Relaxed structures: Sr2AlBiO6

In Sr2AlBiO6, every Sr atom was replaced by Ca, Sn or Pb. Each began in the structure of Sr2AlBiO6, and the atoms and the lattice relaxed within its symmetry.

Sr2AlBiO6 (Fm-3m), unstable to distortion according to a learned potential, relaxed in r2SCAN (VASP):
{"group": "Fm-3m", "cell": {"a": 7.954}, "sites": [["Al", "4a", 0, 0, 0], ["Bi", "4b", 0, 0, 0.5], ["O", "24e", 0, 0, 0.2397], ["Sr", "8c", 0.25, 0.25, 0.25]]}

Ca2AlBiO6 (Fm-3m), unstable to distortion according to a learned potential, relaxed in r2SCAN (VASP):
{"group": "Fm-3m", "cell": {"a": 7.838}, "sites": [["Al", "4a", 0, 0, 0], ["Bi", "4b", 0, 0, 0.5], ["Ca", "8c", 0.25, 0.25, 0.25], ["O", "24e", 0, 0, 0.2393]]}

Sn2AlBiO6 (Fm-3m), unstable to distortion according to a learned potential, relaxed in PBEsol (VASP):
{"group": "Fm-3m", "cell": {"a": 7.946}, "sites": [["Al", "4a", 0, 0, 0], ["Bi", "4b", 0, 0, 0.5], ["O", "24e", 0, 0, 0.2386], ["Sn", "8c", 0.25, 0.25, 0.25]]}

Pb2AlBiO6 (Fm-3m), unstable to distortion according to a learned potential, relaxed in r2SCAN (VASP):
{"group": "Fm-3m", "cell": {"a": 7.999}, "sites": [["Al", "4a", 0, 0, 0], ["Bi", "4b", 0, 0, 0.5], ["O", "24e", 0, 0, 0.2393], ["Pb", "8c", 0.25, 0.25, 0.25]]}

Ca2AlBiO6 (Fm-3m), held on the lattice of Sr2AlBiO6, relaxed in r2SCAN (VASP):
{"group": "Fm-3m", "cell": {"a": 7.954}, "sites": [["Al", "4a", 0, 0, 0], ["Bi", "4b", 0, 0, 0.5], ["Ca", "8c", 0.25, 0.25, 0.25], ["O", "24e", 0, 0, 0.2398]]}

Ca2AlBiO6 (Fm-3m), held on the lattice of Sr2AlBiO6, relaxed in PBEsol (VASP):
{"group": "Fm-3m", "cell": {"a": 7.947}, "sites": [["Al", "4a", 0, 0, 0], ["Bi", "4b", 0, 0, 0.5], ["Ca", "8c", 0.25, 0.25, 0.25], ["O", "24e", 0, 0, 0.2396]]}
